Relaxed structures: TaSbO5

One point defect at a time was put into TaSbO5: O vacancy (next to 2 Sb and 1 Ta); Sb-on-Ta antisite. The perfect cell has 28 atoms. Its lattice was held, and the atoms relaxed.

A neutral O vacancy (next to 2 Sb and 1 Ta) in TaSbO5 (Pm), 28-atom cell, relaxed in PBEsol (Quantum ESPRESSO):
27
Lattice="0 -7.6697 0 1.906 -3.8349 6.4816 -7.7308 3.8349 0.1517" pbc="T T T"
O -0.851 0 0.821
O -0.955 -3.835 0.878
O -4.782 0 0.906
Sb -2.8 0 1.267
Sb -2.808 -3.835 1.43
O -6.703 -1.878 1.427
O -6.703 1.878 1.427
O -3.148 -5.722 1.474
O -3.148 -1.947 1.474
Sb -6.716 0 1.478
Sb -6.529 -3.835 1.558
O -2.613 -7.67 3.208
O 0.751 -7.67 3.326
O 0.888 -3.835 3.265
O -2.819 -3.835 3.377
Ta -2.92 -7.67 5.004
Ta 1.014 -3.835 5.114
Ta 0.893 -7.67 5.169
Ta -2.95 -3.835 5.242
O 0.814 -9.587 5.272
O -2.963 -5.778 5.317
O 0.814 -5.752 5.272
O -2.963 -1.891 5.317
O -4.812 0 5.462
O -1.005 -3.835 5.728
O -1.096 -7.67 5.843
O -4.893 -3.835 5.76

A neutral Sb-on-Ta antisite in TaSbO5 (Pm), 28-atom cell, relaxed in PBEsol (Quantum ESPRESSO):
28
Lattice="0 -7.6697 0 1.906 -3.8349 6.4816 -7.7308 3.8349 0.1517" pbc="T T T"
O -0.96 -3.835 0.806
O -0.953 0 0.84
O -4.835 -3.835 0.897
O -4.807 0 0.9
O -2.862 -5.749 1.429
Sb -2.902 -3.835 1.362
O -2.862 -1.92 1.429
Sb -6.722 0 1.447
Sb -2.873 0 1.372
Sb -6.744 -3.835 1.505
O -6.782 -1.914 1.473
O -6.782 1.914 1.473
O -2.91 -7.67 3.317
O -2.844 -3.835 3.31
O -6.566 -3.835 3.416
O -6.737 0 3.397
Ta 0.932 -3.835 5.115
O 0.864 -9.592 5.184
Ta -2.98 -7.67 5.18
Sb 0.927 -7.67 5.171
O 0.864 -5.748 5.184
Ta -2.922 -3.835 5.17
O -3.011 -5.751 5.262
O -3.011 -1.919 5.262
O -1.048 -7.67 5.726
O -1.009 -3.835 5.737
O -4.892 -7.67 5.827
O -4.849 -3.835 5.827
